Relaxed structures: CoNiP

In CoNiP, a fraction x of the Ni atoms was replaced by Cu. Every composition used one cell of 12 atoms with 4 of these sites, and the atoms and the lattice relaxed.

Co4CuNi3P4 (I-42m), relaxed in PBEsol (VASP):
{"group": "I-42m", "cell": {"a": 4.717, "c": 11.511}, "sites": [["Co", "8i", 0.2446, 0.2446, 0.8168], ["Cu", "2a", 0, 0, 0], ["Ni", "2b", 0, 0, 0.5], ["Ni", "4c", 0, 0.5, 0], ["P", "8i", 0.2405, 0.2405, 0.6345]]}

Co2CuNiP2 (P-4m2), relaxed in r2SCAN (VASP):
{"group": "P-4m2", "cell": {"a": 3.349, "c": 5.863}, "sites": [["Co", "2g", 0, 0.5, 0.3682], ["Cu", "1a", 0, 0, 0], ["Ni", "1b", 0.5, 0.5, 0], ["P", "2g", 0, 0.5, 0.7263]]}

Co2CuNiP2 (P-4m2), relaxed in PBEsol (VASP):
{"group": "P-4m2", "cell": {"a": 3.329, "c": 5.856}, "sites": [["Co", "2g", 0, 0.5, 0.3671], ["Cu", "1a", 0, 0, 0], ["Ni", "1b", 0.5, 0.5, 0], ["P", "2g", 0, 0.5, 0.7258]]}

Co4Cu3NiP4 (I-42m), relaxed in PBEsol (VASP):
{"group": "I-42m", "cell": {"a": 4.71, "c": 11.884}, "sites": [["Co", "8i", 0.2451, 0.2451, 0.3168], ["Cu", "2b", 0, 0, 0.5], ["Cu", "4c", 0, 0.5, 0], ["Ni", "2a", 0, 0, 0], ["P", "8i", 0.2395, 0.2395, 0.1397]]}

CoCuP (P4/nmm), relaxed in r2SCAN (VASP):
{"group": "P4/nmm", "origin": 2, "cell": {"a": 3.354, "c": 6.05}, "sites": [["Co", "2c", 0.25, 0.25, 0.6339], ["Cu", "2a", 0.25, 0.75, 0], ["P", "2c", 0.25, 0.25, 0.2844]]}

CoCuP (P4/nmm), relaxed in PBEsol (VASP):
{"group": "P4/nmm", "origin": 2, "cell": {"a": 3.334, "c": 6.028}, "sites": [["Co", "2c", 0.25, 0.25, 0.6351], ["Cu", "2a", 0.25, 0.75, 0], ["P", "2c", 0.25, 0.25, 0.2845]]}
